Relaxed structures: TiWN

In TiWN, one N atom in 10 was replaced by P or S. All runs used one cell of 30 atoms, in which the atoms and the lattice relaxed.

TiWN (I41md), relaxed in r2SCAN+rVV10:
{"group": "I4_1md", "cell": {"a": 4.232, "c": 7.914}, "sites": [["N", "4a", 0, 0, 0.7498], ["Ti", "4a", 0, 0, 0.4859], ["W", "4a", 0, 0, 0.0143]]}

TiWN (I41md), relaxed in HSE06:
{"group": "I4_1md", "cell": {"a": 4.221, "c": 7.901}, "sites": [["N", "4a", 0, 0, 0.7501], ["Ti", "4a", 0, 0, 0.4853], ["W", "4a", 0, 0, 0.0146]]}

TiWN (I41md), relaxed in HSEsol:
{"group": "I4_1md", "cell": {"a": 4.195, "c": 7.855}, "sites": [["N", "4a", 0, 0, 0.7499], ["Ti", "4a", 0, 0, 0.4858], ["W", "4a", 0, 0, 0.0143]]}

P substituting for N in TiWN (I41md), 1 in 10, relaxed in r2SCAN:
30
Lattice="-6.4364 -2.1546 -3.9965 -2.143 6.4563 -3.9965 6.4364 2.1546 -3.9965" pbc="T T T"
Ti -0.016 6.481 -10.12
W -2.16 4.3 -9.9
Ti -2.304 2.16 -8.132
Ti -2.159 6.409 -8.082
Ti 2.147 6.458 -8.107
W 0.022 4.432 -7.957
N 0.017 6.511 -8.008
W 4.273 8.484 -7.957
P 0.001 2.152 -7.894
W -4.289 4.303 -7.878
Ti -2.123 0.004 -6.117
Ti -2.125 4.28 -6.124
Ti 2.124 4.3 -6.117
N -2.141 2.149 -5.963
N -6.443 2.187 -6.038
N 2.143 2.155 -5.963
N -2.135 6.419 -6.038
N 2.147 6.458 -5.997
W -4.28 2.164 -5.884
W 0.018 6.461 -5.904
W 0.001 2.152 -5.594
Ti -4.131 -0.01 -4.136
Ti 0.018 4.352 -4.086
N -2.11 -0.011 -4
N -2.159 4.25 -4.011
N 2.111 4.316 -4
W -2.167 2.153 -3.859
W 2.168 2.152 -3.859
Ti 0.001 2.152 -2.227
W -2.155 -0.014 -1.888

P substituting for N in TiWN (I41md), 1 in 10, relaxed in PBEsol:
30
Lattice="-6.3851 -2.1382 -3.9981 -2.1268 6.4097 -3.9981 6.3851 2.1382 -3.9981" pbc="T T T"
Ti -0.015 6.436 -10.093
W -2.139 4.266 -9.925
Ti -2.284 2.149 -8.107
Ti -2.139 6.364 -8.064
Ti 2.13 6.411 -8.076
W 0.02 4.407 -7.985
N 0.014 6.472 -8.011
P 0 2.137 -7.904
W -4.256 4.273 -7.91
Ti -2.103 0.007 -6.09
Ti -2.111 4.248 -6.095
Ti 2.104 4.266 -6.09
N -2.12 2.133 -5.972
N 2.121 2.141 -5.972
N -6.39 2.168 -6.042
N -2.121 6.377 -6.042
N 2.13 6.411 -6.003
W -4.246 2.151 -5.912
W 0.014 6.417 -5.927
W 0 2.137 -5.617
Ti -4.1 -0.013 -4.109
Ti 0.013 4.319 -4.066
N -2.086 -0.011 -4.006
N -2.14 4.211 -4.013
N 2.087 4.285 -4.006
W -2.145 6.276 -3.987
W -2.156 2.13 -3.882
W 2.157 2.143 -3.882
Ti 0 2.137 -2.21
W -2.139 -0.015 -1.914

P substituting for N in TiWN (I41md), 1 in 10, relaxed in r2SCAN+rVV10:
30
Lattice="-6.4237 -2.1511 -3.9844 -2.1386 6.4454 -3.9844 6.4237 2.1511 -3.9844" pbc="T T T"
Ti -0.014 6.469 -10.095
W -2.154 4.292 -9.866
Ti -2.299 2.156 -8.11
Ti -2.153 6.399 -8.062
Ti 2.143 6.447 -8.086
N 0.017 6.501 -7.985
P 0.001 2.149 -7.874
W 0.02 4.425 -7.923
W 4.267 8.469 -7.923
W -4.28 4.296 -7.849
Ti -2.117 0.003 -6.102
Ti -2.123 4.274 -6.111
Ti 2.118 4.294 -6.102
N -6.43 2.183 -6.018
N -2.131 6.409 -6.018
N 2.143 6.447 -5.979
N -2.137 2.145 -5.946
W -4.273 2.157 -5.863
N 2.139 2.152 -5.946
W 0.017 6.451 -5.882
W 0.001 2.149 -5.578
Ti -4.123 -0.01 -4.126
Ti 0.016 4.344 -4.078
N -2.104 -0.011 -3.989
N -2.154 4.242 -4.001
N 2.106 4.308 -3.989
W -2.163 2.149 -3.844
W 2.164 2.149 -3.844
Ti 0.001 2.149 -2.224
W -2.149 -0.011 -1.878

P substituting for N in TiWN (I41md), 1 in 10, relaxed in HSE06:
30
Lattice="-6.4024 -2.1456 -3.9805 -2.1312 6.4279 -3.9805 6.4024 2.1456 -3.9805" pbc="T T T"
Ti -0.018 6.452 -10.092
W -2.148 4.283 -9.859
Ti -2.297 2.15 -8.116
Ti -2.15 6.378 -8.054
Ti 2.136 6.43 -8.078
N 0.02 6.481 -7.977
P 0.001 2.143 -7.856
W 0.025 4.412 -7.919
W 4.248 8.447 -7.919
W -4.266 4.284 -7.834
Ti -2.106 0.004 -6.098
Ti -2.112 4.262 -6.112
Ti 2.108 4.281 -6.098
N -6.408 2.18 -6.012
N -2.124 6.388 -6.012
N 2.136 6.43 -5.967
N -2.126 2.142 -5.936
N 2.127 2.144 -5.936
W -4.254 2.151 -5.858
W 0.018 6.43 -5.878
W 0.001 2.143 -5.562
Ti -4.104 -0.01 -4.135
Ti 0.02 4.335 -4.073
N -2.1 -0.009 -3.984
N -2.149 4.233 -3.997
N 2.102 4.295 -3.984
W -2.153 2.147 -3.835
W 2.155 2.138 -3.835
Ti 0.001 2.143 -2.218
W -2.146 -0.01 -1.878

P substituting for N in TiWN (I41md), 1 in 10, relaxed in HSEsol:
30
Lattice="-6.3616 -2.1334 -3.9547 -2.1171 6.3898 -3.9547 6.3616 2.1334 -3.9547" pbc="T T T"
Ti -0.018 6.415 -10.023
W -2.131 4.259 -9.796
Ti -2.281 2.138 -8.056
Ti -2.133 6.341 -8.001
Ti 2.123 6.392 -8.019
W 0.026 4.388 -7.863
N 0.019 6.444 -7.927
W 4.221 8.396 -7.863
P 0.001 2.13 -7.815
W -4.238 4.258 -7.785
Ti -2.091 0.004 -6.055
Ti -2.097 4.236 -6.069
Ti 2.093 4.256 -6.055
N -6.366 2.165 -5.972
N -2.11 6.352 -5.972
N -2.113 2.128 -5.9
N 2.115 2.132 -5.9
N 2.123 6.392 -5.929
W -4.23 2.138 -5.822
W 0.016 6.391 -5.841
W 0.001 2.13 -5.535
Ti -4.078 -0.011 -4.101
N -2.085 -0.009 -3.96
N -2.134 4.206 -3.973
Ti 0.018 4.309 -4.046
N 2.087 4.269 -3.96
W -2.141 2.132 -3.812
W 2.143 2.129 -3.812
Ti 0.001 2.13 -2.208
W -2.13 -0.011 -1.867

S substituting for N in TiWN (I41md), 1 in 10, relaxed in r2SCAN:
30
Lattice="-6.4219 -2.154 -3.9859 -2.1396 6.4589 -3.9859 6.4219 2.154 -3.9859" pbc="T T T"
W -2.15 6.315 -11.84
Ti -0.004 6.468 -10.093
W -2.146 4.299 -9.857
Ti -2.285 2.158 -8.108
Ti -2.153 6.428 -8.066
Ti 2.141 6.459 -8.084
N 0.014 6.506 -7.978
S 0 2.153 -7.948
W -4.28 4.306 -7.855
W 0.011 4.45 -7.854
Ti -2.129 -0.003 -6.096
Ti -2.135 4.297 -6.107
Ti 2.129 4.309 -6.096
N -6.422 2.167 -5.976
N -2.131 2.155 -5.973
N 2.132 2.151 -5.973
N -2.139 6.445 -5.976
N 2.141 6.459 -5.975
W -4.282 2.159 -5.873
W 0.007 6.466 -5.871
W 0 2.153 -5.65
Ti -4.136 -0.005 -4.122
Ti 0.014 4.337 -4.08
N -2.106 -0.01 -3.993
N -2.153 4.259 -3.992
N 2.107 4.317 -3.993
W 2.156 2.149 -3.871
W -2.155 2.157 -3.871
Ti 0 2.153 -2.287
W -2.14 -0.007 -1.887

S substituting for N in TiWN (I41md), 1 in 10, relaxed in PBEsol:
30
Lattice="-6.373 -2.1378 -3.9826 -2.1238 6.412 -3.9826 6.373 2.1378 -3.9826" pbc="T T T"
Ti -0.004 6.423 -10.057
W -2.127 4.264 -9.865
Ti -2.264 2.146 -8.073
S 0 2.137 -7.955
Ti -2.132 6.381 -8.039
Ti 2.125 6.412 -8.043
N 0.012 6.465 -7.972
W -4.248 4.274 -7.873
W 0.015 4.419 -7.871
W 4.234 8.406 -7.871
Ti -2.11 0.001 -6.064
Ti -2.119 4.264 -6.074
Ti 2.111 4.274 -6.064
N -6.374 2.149 -5.975
N -2.115 2.138 -5.973
N 2.115 2.137 -5.973
N -2.123 6.399 -5.975
N 2.125 6.412 -5.971
W -4.25 2.144 -5.89
W 0.004 6.423 -5.883
W 0 2.137 -5.669
Ti -4.109 -0.009 -4.091
Ti 0.008 4.306 -4.056
N -2.085 -0.011 -3.993
N -2.136 4.222 -3.989
N 2.085 4.285 -3.993
W -2.145 2.136 -3.888
W 2.145 2.139 -3.888
Ti 0 2.137 -2.273
W -2.123 -0.007 -1.907

S substituting for N in TiWN (I41md), 1 in 10, relaxed in r2SCAN+rVV10:
30
Lattice="-6.4096 -2.1505 -3.9738 -2.1351 6.4472 -3.9738 6.4096 2.1505 -3.9738" pbc="T T T"
W -2.146 6.304 -11.796
Ti -0.004 6.456 -10.066
W -2.142 4.29 -9.823
Ti -2.28 2.153 -8.086
Ti 2.138 6.448 -8.064
Ti -2.147 6.418 -8.046
N 0.014 6.495 -7.955
S 0 2.149 -7.928
W -4.272 4.298 -7.827
W 0.012 4.441 -7.822
Ti -2.123 -0.003 -6.082
Ti -2.13 4.29 -6.092
Ti 2.124 4.301 -6.082
N 2.128 2.147 -5.955
N -6.41 2.161 -5.956
N -2.127 2.151 -5.955
N -2.134 6.434 -5.956
N 2.138 6.448 -5.957
W -4.274 2.155 -5.851
W 0.007 6.456 -5.849
W 0 2.149 -5.634
Ti -4.129 -0.005 -4.112
Ti 0.013 4.327 -4.072
N -2.102 -0.011 -3.982
N -2.148 4.25 -3.981
N 2.102 4.309 -3.982
W 2.154 2.147 -3.856
W -2.153 2.151 -3.856
Ti 0 2.149 -2.283
W -2.134 -0.008 -1.877

S substituting for N in TiWN (I41md), 1 in 10, relaxed in HSE06:
30
Lattice="-6.3867 -2.1432 -3.9706 -2.1288 6.4291 -3.9706 6.3867 2.1432 -3.9706" pbc="T T T"
W -2.14 6.288 -11.777
Ti -0.003 6.434 -10.064
W -2.134 4.281 -9.815
Ti -2.276 2.144 -8.087
Ti 2.129 6.429 -8.06
Ti -2.143 6.403 -8.045
S 0 2.143 -7.921
N 0.014 6.474 -7.946
W -4.258 4.286 -7.814
W 0.012 4.427 -7.806
Ti -2.115 -0.003 -6.078
Ti -2.126 4.282 -6.093
Ti 2.115 4.289 -6.078
N -2.119 2.148 -5.949
N 2.119 2.139 -5.949
N -6.387 2.154 -5.944
N -2.129 6.418 -5.944
N 2.129 6.429 -5.946
W -4.259 2.146 -5.849
W 0.006 6.434 -5.844
W 0 2.143 -5.629
Ti -4.11 -0.001 -4.117
Ti 0.014 4.312 -4.075
N -2.096 -0.008 -3.979
N -2.143 4.242 -3.976
N 2.096 4.295 -3.979
W -2.145 2.15 -3.852
W 2.145 2.137 -3.852
Ti 0 2.143 -2.284
W -2.127 -0.003 -1.879

S substituting for N in TiWN (I41md), 1 in 10, relaxed in HSEsol:
30
Lattice="-6.3461 -2.1299 -3.9449 -2.1149 6.3884 -3.9449 6.3461 2.1299 -3.9449" pbc="T T T"
W -2.127 6.251 -11.698
Ti -0.006 6.394 -9.993
W -2.119 4.252 -9.753
Ti -2.26 2.134 -8.029
Ti -2.127 6.36 -7.99
Ti 2.116 6.389 -8.003
S 0 2.13 -7.88
N 0.014 6.434 -7.897
W -4.23 4.259 -7.768
W 0.012 4.397 -7.753
Ti -2.105 -0.001 -6.036
Ti -2.108 4.253 -6.048
Ti 2.105 4.26 -6.036
N -6.346 2.14 -5.905
N -2.107 2.133 -5.912
N 2.107 2.126 -5.912
N -2.114 6.377 -5.905
N 2.116 6.389 -5.909
W -4.234 2.136 -5.813
W 0.004 6.395 -5.808
W 0 2.13 -5.603
Ti -4.086 -0.005 -4.084
N -2.081 -0.009 -3.955
N -2.128 4.214 -3.952
Ti 0.013 4.287 -4.045
N 2.082 4.268 -3.955
W -2.131 2.133 -3.828
W 2.131 2.126 -3.828
Ti 0 2.13 -2.274
W -2.112 -0.007 -1.868
